Relaxed structures: CsHg2InSe4

In CsHg2InSe4, one Hg atom in 8 was replaced by Al or Au. All runs used one cell of 32 atoms, in which the atoms and the lattice relaxed.

CsHg2InSe4 (I222), relaxed in PBEsol (our DFT code):
{"group": "I222", "cell": {"a": 6.84, "b": 8.374, "c": 9.201}, "sites": [["Cs", "2a", 0, 0, 0], ["Hg", "4j", 0, 0.5, 0.1736], ["In", "2c", 0, 0, 0.5], ["Se", "8k", 0.2151, 0.1805, 0.3334]]}

CsHg2InSe4 (I222), relaxed in SG4 (VASP):
{"group": "I222", "cell": {"a": 6.835, "b": 8.444, "c": 9.267}, "sites": [["Cs", "2a", 0, 0, 0], ["Hg", "4j", 0, 0.5, 0.1723], ["In", "2c", 0, 0, 0.5], ["Se", "8k", 0.2143, 0.1797, 0.3344]]}

Al substituting for Hg in CsHg2InSe4 (I222), 1 in 8, relaxed in PBEsol (our DFT code):
32
Lattice="-7.0027 -8.1266 0 -6.758 7.9253 0 -6.8803 -0.1007 -9.376" pbc="T T T"
In -17.227 -4.125 -9.369
In -17.174 3.622 -9.369
Se -12.064 -2.881 -7.961
Se -8.577 2.579 -7.961
Se -15.646 2.256 -7.766
Hg -13.699 3.812 -7.783
Se -11.753 5.368 -7.766
Al -13.822 -4.214 -7.056
Hg -17.201 -0.252 -6.494
Hg -10.321 -0.151 -6.422
Se -8.208 -1.398 -6.348
Se -12.433 1.096 -6.348
Se -12.529 -6.097 -5.995
Se -15.114 -2.332 -5.995
In -13.674 -0.548 -4.755
In -6.967 0.246 -4.755
Cs -10.012 -4.055 -4.689
Cs -10.629 3.753 -4.689
Se -8.375 -6.857 -3.332
Se -5.508 -1.371 -3.332
Hg -3.44 -0.05 -3.318
Se -12.156 -1.801 -3.084
Se -8.485 1.499 -3.084
Hg -10.321 -0.151 -3.018
Hg -6.819 3.912 -1.609
Se -8.865 -2.57 -1.545
Se -11.776 2.268 -1.545
Se -4.769 2.53 -1.514
Se -8.869 5.294 -1.514
Hg -6.942 -4.114 -1.349
Cs -13.814 -0.223 -0.125
Cs -6.827 -0.079 -0.125

Al substituting for Hg in CsHg2InSe4 (I222), 1 in 8, relaxed in SG4 (VASP):
32
Lattice="-7.0166 -8.1895 0 -6.7366 7.9567 0 -6.8766 -0.1164 -9.4353" pbc="T T T"
In -17.228 -4.169 -9.426
In -17.155 3.587 -9.426
Se -12.078 -2.936 -8.032
Se -8.551 2.587 -8.032
Se -15.626 2.235 -7.815
Hg -13.683 3.804 -7.845
Se -11.741 5.372 -7.815
Al -13.823 -4.269 -7.106
Hg -17.191 -0.291 -6.521
Se -8.183 -1.401 -6.386
Hg -10.315 -0.175 -6.448
Se -12.446 1.052 -6.386
Se -12.53 -6.132 -6.022
Se -15.116 -2.407 -6.022
In -13.666 -0.617 -4.799
In -6.964 0.268 -4.799
Cs -9.976 -4.094 -4.713
Cs -10.653 3.745 -4.713
Se -8.373 -6.94 -3.378
Se -5.52 -1.366 -3.378
Hg -3.438 -0.058 -3.355
Se -12.14 -1.85 -3.117
Se -8.49 1.501 -3.117
Hg -10.315 -0.175 -3.05
Hg -6.807 3.92 -1.615
Se -8.867 -2.595 -1.532
Se -11.763 2.246 -1.532
Se -4.742 2.552 -1.517
Se -8.872 5.289 -1.517
Hg -6.947 -4.153 -1.261
Cs -13.817 -0.269 -0.147
Cs -6.813 -0.08 -0.147

Al substituting for Hg in CsHg2InSe4 (I222), 1 in 8, relaxed in r2SCAN (our DFT code):
32
Lattice="-7.0717 -8.2843 0 -6.8262 8.0805 0 -6.9489 -0.1019 -9.5866" pbc="T T T"
In -17.38 -4.212 -9.568
In -17.364 3.702 -9.568
Se -12.205 -2.982 -8.144
Se -8.642 2.676 -8.144
Se -15.794 2.343 -7.986
Hg -13.836 3.887 -7.987
Se -11.879 5.431 -7.986
Al -13.959 -4.295 -7.191
Hg -17.372 -0.255 -6.663
Hg -10.423 -0.153 -6.558
Se -8.282 -1.355 -6.466
Se -12.565 1.049 -6.466
Se -12.706 -6.132 -6.055
Se -15.213 -2.458 -6.055
In -13.792 -0.614 -4.87
In -7.055 0.309 -4.87
Cs -10.055 -4.127 -4.788
Cs -10.792 3.821 -4.788
Se -5.574 -1.326 -3.473
Hg -3.474 -0.051 -3.45
Se -15.273 1.02 -3.473
Se -12.253 -1.813 -3.171
Se -8.594 1.507 -3.171
Hg -10.423 -0.153 -3.107
Hg -6.888 3.989 -1.621
Se -8.942 -2.651 -1.537
Se -11.905 2.345 -1.537
Se -4.813 2.626 -1.516
Se -8.963 5.353 -1.516
Hg -7.01 -4.193 -1.383
Cs -13.977 -0.225 -0.14
Cs -6.87 -0.081 -0.14

Al substituting for Hg in CsHg2InSe4 (I222), 1 in 8, relaxed in HSE06 (our DFT code):
32
Lattice="-7.0629 -8.3225 0 -6.8195 8.1193 0 -6.9412 -0.1016 -9.7987" pbc="T T T"
In -17.355 -4.209 -9.737
In -17.352 3.701 -9.737
Se -12.21 -3.008 -8.343
Se -8.614 2.703 -8.343
Se -15.771 2.356 -8.154
Se -11.872 5.459 -8.154
Hg -13.822 3.907 -8.129
Al -13.943 -4.314 -7.342
Hg -17.353 -0.254 -6.928
Hg -10.412 -0.152 -6.723
Se -8.261 -1.32 -6.608
Se -12.562 1.015 -6.608
Se -12.69 -6.146 -6.203
Se -15.196 -2.481 -6.203
In -13.766 -0.658 -5.008
In -7.057 0.353 -5.008
Cs -10.017 -4.156 -4.855
Cs -10.806 3.851 -4.855
Se -5.584 -1.28 -3.603
Hg -3.471 -0.051 -3.577
Se -15.239 0.976 -3.603
Se -12.227 -1.814 -3.281
Se -8.596 1.51 -3.281
Hg -10.412 -0.152 -3.187
Hg -6.88 4.009 -1.614
Se -8.931 -2.675 -1.516
Se -11.893 2.37 -1.516
Se -4.797 2.679 -1.488
Se -8.963 5.339 -1.488
Hg -7.002 -4.212 -1.333
Cs -6.835 -0.07 -0.176
Cs -6.926 8.087 -0.176

Au substituting for Hg in CsHg2InSe4 (I222), 1 in 8, spin-polarized, relaxed in PBEsol (our DFT code):
32
Lattice="-6.7848 -8.3401 0 -6.868 8.4061 0 -6.8264 0.033 -9.1451" pbc="T T T"
In -17.049 -4.06 -9.125
In -17.083 4.225 -9.125
Se -11.761 -2.628 -7.708
Se -8.719 2.727 -7.708
Se -15.617 2.734 -7.575
Se -11.73 5.771 -7.575
Au -13.632 -4.121 -7.526
Hg -13.674 4.253 -7.519
Hg -10.24 0.049 -6.211
Hg -17.066 0.082 -6.156
Se -12.151 -6.804 -6.113
Se -8.305 -1.48 -6.121
Se -15.113 -1.437 -6.113
Se -12.174 1.579 -6.121
Cs -10.281 -4.142 -4.579
In -6.815 0.017 -4.574
In -13.664 0.082 -4.574
Cs -10.199 4.241 -4.579
Se -12.194 -1.45 -3.059
Se -8.285 1.549 -3.059
Se -8.26 -6.798 -3.042
Se -5.351 -1.509 -3.042
Hg -10.24 0.049 -2.983
Hg -3.413 0.016 -2.976
Se -8.77 -2.642 -1.567
Se -11.709 2.741 -1.567
Hg -6.847 4.22 -1.576
Se -4.907 2.702 -1.494
Se -8.787 5.737 -1.494
Hg -6.806 -4.154 -1.445
Cs -6.869 0.024 -0.008
Cs -13.61 0.075 -0.008

Au substituting for Hg in CsHg2InSe4 (I222), 1 in 8, spin-polarized, relaxed in r2SCAN (our DFT code):
32
Lattice="-6.8351 -8.5621 0 -6.9456 8.6514 0 -6.8903 0.0447 -9.3562" pbc="T T T"
In -17.21 -4.139 -9.346
In -17.241 4.362 -9.346
Se -11.878 -2.734 -7.943
Se -8.793 2.868 -7.943
Se -15.771 2.89 -7.777
Se -11.845 5.895 -7.777
Au -13.753 -4.214 -7.726
Hg -13.808 4.393 -7.714
Hg -17.226 0.112 -6.266
Hg -10.335 0.067 -6.317
Se -12.249 -7.045 -6.212
Se -8.399 -1.468 -6.226
Se -15.257 -1.383 -6.212
Se -12.272 1.602 -6.226
Cs -10.387 -4.251 -4.676
In -6.883 0.012 -4.672
In -13.788 0.122 -4.672
Cs -10.284 4.385 -4.676
Se -12.305 -1.421 -3.164
Se -8.366 1.555 -3.164
Se -8.328 -7.022 -3.132
Se -5.397 -1.496 -3.132
Hg -3.445 0.022 -3.059
Hg -10.335 0.067 -3.072
Se -8.839 -2.753 -1.58
Se -11.832 2.887 -1.58
Hg -6.918 4.348 -1.592
Hg -6.863 -4.259 -1.506
Se -4.97 2.833 -1.495
Se -8.866 5.863 -1.495
Cs -6.945 0.043 0
Cs -13.726 0.091 0

Au substituting for Hg in CsHg2InSe4 (I222), 1 in 8, spin-polarized, relaxed in HSE06 (our DFT code):
32
Lattice="-6.8202 -8.6878 0 -6.9482 8.7926 0 -6.8842 0.0524 -9.5904" pbc="T T T"
Cs -20.583 0.148 -9.586
Cs -13.838 0.113 -9.586
Se -11.876 -2.798 -8.194
Se -8.777 2.955 -8.194
Se -15.775 3.003 -7.99
Se -11.825 5.947 -7.99
Au -13.736 -4.265 -7.927
Hg -13.8 4.475 -7.92
Hg -10.326 0.079 -6.452
Se -8.392 -1.443 -6.351
Hg -17.211 0.131 -6.41
Se -12.261 1.6 -6.351
Se -12.227 -7.177 -6.343
Se -15.246 -1.354 -6.343
Cs -10.354 -4.32 -4.77
In -6.879 0.028 -4.79
In -13.773 0.129 -4.79
Cs -10.298 4.477 -4.77
Se -12.294 -1.397 -3.267
Se -8.359 1.554 -3.267
Se -8.3 -7.172 -3.232
Se -5.405 -1.464 -3.232
Hg -10.326 0.079 -3.164
Hg -3.442 0.026 -3.148
Se -8.827 -2.824 -1.594
Se -11.826 2.981 -1.594
Hg -6.916 4.422 -1.627
Hg -6.852 -4.318 -1.54
Se -4.975 2.914 -1.513
Se -8.857 5.931 -1.513
In -10.311 -4.243 0
In -10.341 4.4 0
